Trigonal Sn2Ge2SeTe3 from first principles

The starting structure is that of GeTe (R3m), with 1/2 of the Ge replaced by Sn and 1/4 of the Te replaced by Se in one ordered arrangement.

Our DFT code relaxed the cell in r2SCAN+rVV10, with our DFT code's soft PAW datasets, plane waves to 500 eV, Gaussian smearing of 0.1 eV. That geometry also served for the hybrid HSE06 (our DFT code) and r2SCAN+rVV10+SOC (our DFT code). A copy was also relaxed with rVV10 (our DFT code).

Computing times, on virtual CPUs of a shared AMD EPYC server
Method | k-points | One run
r2SCAN+rVV10 (our DFT code) | 11×11×11 | 4.6 min on 2 CPUs
r2SCAN+rVV10 (VASP) | 11×11×11 | not given
rVV10 (our DFT code) | 11×11×11 | 2.2 min on 2 CPUs
TASK (VASP) | 11×11×11 | not given
r2SCAN+rVV10+SOC (our DFT code) | 11×11×11 | 2 min on 6 CPUs
HSE12+SOC (our DFT code) | 6×6×6 | 4.9 min on 16 CPUs
HSE06 (our DFT code) | 10×10×10 | 1.8 min on 16 CPUs
One run is the wall time to compute the 8-atom cell from scratch, at fixed geometry with those k-points, plus any analysis of its bands, orbitals and charges, which differs between methods.

Property | r2SCAN+rVV10 | HSE06 | rVV10 | r2SCAN+rVV10+SOC
Band gap (eV) | 0.46 | 0.57 | 0.47 | 0.31
Formation energy (eV/atom) | −0.188 | n/a | −0.246 | n/a
Volume per atom (Å³) | 28.38 | n/a | 30.43 | n/a
Harmonic-mean electron mass (m_e) | 0.300 | 0.229 | 0.246 | n/a
Harmonic-mean hole mass (m_e) | 0.30 | 0.31 | 0.25 | n/a

In r2SCAN+rVV10 the gap is indirect; the conduction edge is mainly Sn p and Ge p.

The crystal is trigonal (R3m). Its primitive cell in POSCAR format:
Sn2Ge2SeTe3
1.0
3.6835 -2.1272 0.0809
3.6835 2.1272 0.0809
-2.7739 0 14.4291
Ge Se Sn Te
2 1 2 3
Direct
0.013 0.013 0.9969
0.5179 0.5179 0.5117
0.6361 0.6361 0.8663
0.7655 0.7655 0.2544
0.27 0.27 0.7679
0.3798 0.3798 0.0974
0.1381 0.1381 0.3724
0.8847 0.8847 0.612